Cubic Fe2AuGa from first principles

Fe2AuGa was derived from Fe2CoGa (Fm-3m) by replacing Co by Au.

PBEsol: plane-wave DFT (VASP), gave the structure
SevenNet-l3i5: machine-learned potential, relaxed for itself
revTPSS: meta-GGA DFT (VASP), at the PBEsol geometry

Computing times, on virtual CPUs of a shared server
Method | k-points | One run
PBEsol (VASP) | 12×12×12 | 1.9 min on 1 CPU
revTPSS (VASP) | 12×12×12 | 4.3 min on 4 CPUs
SevenNet-l3i5 | n/a | under 1 s on 1 CPU
One run is the wall time to compute the 4-atom cell from scratch, at fixed geometry with those k-points, plus any analysis of its bands, orbitals and charges, which differs between methods.

A machine-learned potential finds that this structure, once disturbed, distorts and gains at least 135 meV per atom. The density of states is a broadened average over interpolated bands, and can be 20% or more from the value at the Fermi level itself. The Fermi velocity is from interpolated bands, which at times puts it 10 to 20% too low. Bulk Fe2AuGa was computed with parallel spins. At its relaxed geometry under PBEsol, the lower of two antiparallel starts ends within 15 meV per magnetic atom, so the true order is left open.

The crystal is cubic (Fm-3m). Its primitive cell in POSCAR format:
Fe2AuGa
1.0
0 2.9891 2.9891
2.9891 0 2.9891
2.9891 2.9891 0
Fe Au Ga
2 1 1
Direct
0.75 0.75 0.75
0.25 0.25 0.25
0 0 0
0.5 0.5 0.5

Property | PBEsol | SevenNet-l3i5 | revTPSS
Formation energy (eV/atom) | 0.089 | 0.079 | n/a
Spin moment per atom (μB) | 1.11 | n/a | 1.22
Volume per atom (Å³) | 13.35 | 14.26 | n/a
Density of states at E_F (states/eV per atom) | 0.95 | n/a | 0.83
Mean Fermi velocity (10⁵ m/s) | 3.1 | n/a | 3.5

It has no band gap in PBEsol, and the states at the Fermi level are mainly Fe d.

At 0 K, SevenNet-l3i5 finds it unstable against strain. In PBEsol it is unstable against its elements.